Relaxed structures from a DFT study of Al on In's site in InAs (F-43m)

They can include metastable forms and reference structures, such as a clean host or a free molecule. Learned potentials proposed many of the starting structures, and made any amorphous part.

A periodic cell (AlAs27In26), relaxed in r2SCAN+rVV10:
54
Lattice="9.1235 0 -9.1235 0 9.1235 -9.1235 9.1235 9.1235 0" pbc="T T T"
In 15.223 15.227 -18.241
As 10.543 10.554 -16.824
As 16.797 16.802 -16.798
As 13.681 13.679 -16.736
In 9.12 6.107 -15.215
In 12.139 9.142 -15.227
In 15.203 12.171 -15.2
In 12.171 15.206 -15.201
As 10.646 7.607 -13.685
As 7.603 10.642 -13.684
As 13.686 10.634 -13.684
As 10.636 13.675 -13.694
As 16.735 13.68 -13.68
As 13.684 16.737 -13.686
In 9.126 9.126 -12.16
In 6.088 12.171 -12.161
In 12.171 12.172 -12.166
In 15.202 15.205 -12.167
In 15.232 9.133 -12.139
In 9.14 15.223 -12.146
As 10.642 4.563 -10.646
As 7.598 7.6 -10.647
As 13.686 7.604 -10.645
As 4.565 10.649 -10.638
As 10.645 10.647 -10.646
As 16.818 10.556 -10.55
As 7.608 13.688 -10.641
As 13.685 13.684 -10.633
As 10.575 16.804 -10.571
In 6.107 3.02 -9.125
In 12.133 3.023 -9.119
In 3.029 6.112 -9.12
In 9.123 6.086 -9.124
In 6.087 9.127 -9.121
In 12.161 9.125 -9.124
In 9.126 12.166 -9.119
Al 9.12 18.22 -9.125
As 7.599 4.564 -7.606
As 4.562 7.611 -7.597
As 10.645 7.597 -7.602
As 7.602 10.645 -7.599
As 13.68 10.644 -7.607
As 10.641 13.69 -7.604
In 6.101 0.007 -6.102
In 3.04 3.048 -6.081
In 9.12 3.02 -6.11
In 6.083 6.088 -6.079
In 9.123 9.121 -6.082
As 4.563 4.56 -4.562
As 7.605 7.6 -4.556
As 10.642 10.641 -4.565
In 3.028 0.011 -3.017
In 0.002 3.017 -3.014
In 3.045 6.086 -3.042

A periodic cell (AlAs64In63), relaxed in r2SCAN+rVV10:
128
Lattice="-12.1647 0 12.1647 0 12.1647 12.1647 -12.1647 12.1647 0" pbc="T T T"
In -3.01 3.008 0
In -6.08 6.081 -0.002
In -9.15 9.152 0.001
In -3.014 0 3.012
In -6.081 3.041 3.04
In -0.004 3.009 3.009
In -9.124 6.086 3.041
In -3.041 6.082 3.041
In -6.085 9.127 3.042
In -9.155 12.169 3.013
As -4.561 4.561 4.561
As -7.602 7.603 4.563
As -10.647 10.645 4.56
As -13.687 13.683 4.562
In -9.125 3.041 6.084
In -3.041 3.041 6.082
In -6.082 6.081 6.082
In -15.205 9.126 6.082
In -9.124 9.125 6.08
In -3.04 9.125 6.086
In -12.166 12.165 6.082
In -6.083 12.167 6.082
In -9.126 15.205 6.081
As -7.604 4.561 7.604
As -10.644 7.603 7.603
As -4.562 7.602 7.603
As -13.684 10.645 7.604
As -7.604 10.644 7.604
As -16.727 13.686 7.604
As -10.646 13.684 7.604
As -13.685 16.726 7.604
In -6.084 3.042 9.126
In -15.205 6.079 9.125
In -9.124 6.081 9.124
In -3.04 6.086 9.125
In -18.249 9.125 9.127
In -12.165 9.124 9.124
In -6.08 9.125 9.125
In -15.206 12.166 9.124
In -9.124 12.165 9.124
In -12.165 15.206 9.125
In -6.079 15.203 9.125
In -9.124 18.249 9.128
In -9.151 0.001 9.154
In -12.165 3.008 9.156
In -3.011 12.164 9.153
As -10.646 4.561 10.645
As -13.686 7.604 10.645
As -7.603 7.603 10.644
As -16.725 10.645 10.646
As -10.644 10.644 10.645
As -4.56 10.644 10.647
As -19.768 13.683 10.646
As -13.685 13.685 10.645
As -7.604 13.684 10.646
As -16.725 16.727 10.645
As -10.646 16.726 10.647
As -13.683 19.769 10.645
In -9.157 3.009 12.164
In -12.166 6.083 12.164
In -15.206 9.124 12.166
In -9.124 9.123 12.165
In -18.247 12.165 12.166
In -12.165 12.165 12.165
In -6.083 12.163 12.165
In -15.205 15.206 12.165
In -9.124 15.205 12.165
In -18.251 18.244 12.168
In -12.164 18.25 12.166
In -15.179 21.313 12.167
Al -12.165 24.319 12.166
As -22.898 13.597 13.597
As -13.605 22.889 13.602
As -13.686 4.561 13.684
As -16.728 7.604 13.687
As -10.645 7.602 13.685
As -19.769 10.647 13.686
As -13.685 10.644 13.685
As -7.605 10.644 13.685
As -16.725 13.685 13.685
As -10.645 13.685 13.685
As -4.561 13.683 13.684
As -19.787 16.707 13.68
As -13.683 16.726 13.685
As -7.604 16.726 13.686
As -16.714 19.778 13.679
As -10.645 19.77 13.686
In -9.126 6.08 15.205
In -12.165 9.123 15.205
In -6.08 9.124 15.204
In -15.205 12.165 15.206
In -9.124 12.165 15.206
In -18.249 15.205 15.205
In -12.165 15.205 15.207
In -15.203 18.249 15.204
In -12.169 21.315 15.181
As -13.686 7.603 16.727
As -16.725 10.644 16.727
As -10.645 10.644 16.726
As -19.784 13.679 16.712
As -13.683 13.684 16.727
As -7.603 13.685 16.727
As -22.817 16.706 16.707
As -16.725 16.726 16.727
As -10.644 16.727 16.726
As -19.768 19.768 16.727
As -13.68 19.78 16.715
As -16.712 22.813 16.711
In -9.125 9.126 18.25
In -12.164 12.163 18.249
In -24.326 18.244 18.244
In -18.247 18.247 18.247
In -18.247 24.326 18.247
In -15.204 15.204 18.251
In -12.168 18.244 18.251
As -13.682 10.643 19.77
As -16.71 13.676 19.783
As -10.645 13.683 19.77
As -19.767 16.726 19.769
As -13.679 16.707 19.787
As -22.813 19.778 19.78
As -16.727 19.767 19.768
As -19.782 22.814 19.784
In -24.323 21.313 21.315
As -16.709 16.708 22.816
As -19.78 19.781 22.817
As -13.598 13.594 22.898
As -22.891 22.89 22.892

A periodic cell (AlAs27In26), relaxed in HSE06:
54
Lattice="9.1235 0 -9.1235 0 9.1235 -9.1235 9.1235 9.1235 0" pbc="T T T"
In 15.223 15.227 -18.241
As 10.543 10.554 -16.824
As 16.797 16.802 -16.798
As 13.681 13.679 -16.736
In 9.12 6.107 -15.215
In 12.139 9.142 -15.227
In 15.203 12.171 -15.2
In 12.171 15.206 -15.201
As 10.646 7.607 -13.685
As 7.603 10.642 -13.684
As 13.686 10.634 -13.684
As 10.636 13.675 -13.694
As 16.735 13.68 -13.68
As 13.684 16.737 -13.686
In 9.126 9.126 -12.16
In 6.088 12.171 -12.161
In 12.171 12.172 -12.166
In 15.202 15.205 -12.167
In 15.232 9.133 -12.139
In 9.14 15.223 -12.146
As 10.642 4.563 -10.646
As 7.598 7.6 -10.647
As 13.686 7.604 -10.645
As 4.565 10.649 -10.638
As 10.645 10.647 -10.646
As 16.818 10.556 -10.55
As 7.608 13.688 -10.641
As 13.685 13.684 -10.633
As 10.575 16.804 -10.571
In 6.107 3.02 -9.125
In 12.133 3.023 -9.119
In 3.029 6.112 -9.12
In 9.123 6.086 -9.124
In 6.087 9.127 -9.121
In 12.161 9.125 -9.124
In 9.126 12.166 -9.119
Al 9.12 18.22 -9.125
As 7.599 4.564 -7.606
As 4.562 7.611 -7.597
As 10.645 7.597 -7.602
As 7.602 10.645 -7.599
As 13.68 10.644 -7.607
As 10.641 13.69 -7.604
In 6.101 0.007 -6.102
In 3.04 3.048 -6.081
In 9.12 3.02 -6.11
In 6.083 6.088 -6.079
In 9.123 9.121 -6.082
As 4.563 4.56 -4.562
As 7.605 7.6 -4.556
As 10.642 10.641 -4.565
In 3.028 0.011 -3.017
In 0.002 3.017 -3.014
In 3.045 6.086 -3.042

A periodic cell (AlAs27In26), relaxed in DD-RSH-CAM:
54
Lattice="9.1235 0 -9.1235 0 9.1235 -9.1235 9.1235 9.1235 0" pbc="T T T"
In 15.223 15.227 -18.241
As 10.543 10.554 -16.824
As 16.797 16.802 -16.798
As 13.681 13.679 -16.736
In 9.12 6.107 -15.215
In 12.139 9.142 -15.227
In 15.203 12.171 -15.2
In 12.171 15.206 -15.201
As 10.646 7.607 -13.685
As 7.603 10.642 -13.684
As 13.686 10.634 -13.684
As 10.636 13.675 -13.694
As 16.735 13.68 -13.68
As 13.684 16.737 -13.686
In 9.126 9.126 -12.16
In 6.088 12.171 -12.161
In 12.171 12.172 -12.166
In 15.202 15.205 -12.167
In 15.232 9.133 -12.139
In 9.14 15.223 -12.146
As 10.642 4.563 -10.646
As 7.598 7.6 -10.647
As 13.686 7.604 -10.645
As 4.565 10.649 -10.638
As 10.645 10.647 -10.646
As 16.818 10.556 -10.55
As 7.608 13.688 -10.641
As 13.685 13.684 -10.633
As 10.575 16.804 -10.571
In 6.107 3.02 -9.125
In 12.133 3.023 -9.119
In 3.029 6.112 -9.12
In 9.123 6.086 -9.124
In 6.087 9.127 -9.121
In 12.161 9.125 -9.124
In 9.126 12.166 -9.119
Al 9.12 18.22 -9.125
As 7.599 4.564 -7.606
As 4.562 7.611 -7.597
As 10.645 7.597 -7.602
As 7.602 10.645 -7.599
As 13.68 10.644 -7.607
As 10.641 13.69 -7.604
In 6.101 0.007 -6.102
In 3.04 3.048 -6.081
In 9.12 3.02 -6.11
In 6.083 6.088 -6.079
In 9.123 9.121 -6.082
As 4.563 4.56 -4.562
As 7.605 7.6 -4.556
As 10.642 10.641 -4.565
In 3.028 0.011 -3.017
In 0.002 3.017 -3.014
In 3.045 6.086 -3.042
